ZrV3Se8 (R-3m)

ZrV3Se8 was modelled from ZrTi3Se8 (C2/m) by replacing Ti by V.

VASP relaxed the cell in r2SCAN+rVV10, with PBE PAW potentials (V_sv, Se, Zr_sv), a 500 eV cutoff, Gaussian smearing of 0.1 eV. A copy was also relaxed with rev-vdW-DF2 (VASP).

Computing times, on virtual CPUs of a shared Intel Xeon server
Method | k-points | One run
r2SCAN+rVV10 (VASP) | 6×6×6 | not given
rev-vdW-DF2 (VASP) | 6×6×6 | not given
PBEsol+DMFT (w2dynamics) | 6×6×6 | 8.4 min on 8 CPUs
One run is the wall time to compute the 12-atom cell from scratch, at fixed geometry with those k-points, plus any analysis of its bands, orbitals and charges, which differs between methods. DMFT's k-points and times are for primitive cells, which can have fewer atoms, and one run covers its bands and all the iterations of its loop.

r2SCAN+rVV10 tends to overstate a metal's moments. The density of states is a broadened average over interpolated bands, and can be 20% or more from the value at the Fermi level itself. The spins were started parallel, and another order may lie lower.

Method | Formation energy (eV/atom) | Spin moment per atom (μB) | Volume per atom (Å³) | Density of states within 0.4 eV of E_F (states/eV per atom)
r2SCAN+rVV10 | −0.982 | 0.29 | 22.37 | 0.47
rev-vdW-DF2 | −0.818 | 0.23 | 21.65 | 0.62

It has no band gap in r2SCAN+rVV10, and the states at the Fermi level are mainly V d and Se p. The hybrid HSE06 in the program VASP has no result, as it failed a test of convergence. Dynamical mean-field theory (PBEsol+DMFT in w2dynamics; U = 4.9 eV and J = 0.64 eV on V d; a static U of 3 eV on Se p) describes the paramagnet at 600 K. Such results depend on U and J, and some true Mott insulators stay metals. The paramagnet is a metal whose quasiparticles are damped, so its mass enhancement is rough. It has a mass enhancement of 1.8 and unscreened d moments of up to 0.8 μB.

The crystal is trigonal, R-3m (No. 166, hexagonal axes), with a = 6.993 Å, c = 19.020 Å. Its sites are V 9e (0, 1/2, 0); Se 18h (0.1742, 0.3485, 0.0832), 6c (0, 0, 0.2546); Zr 3a (0, 0, 0).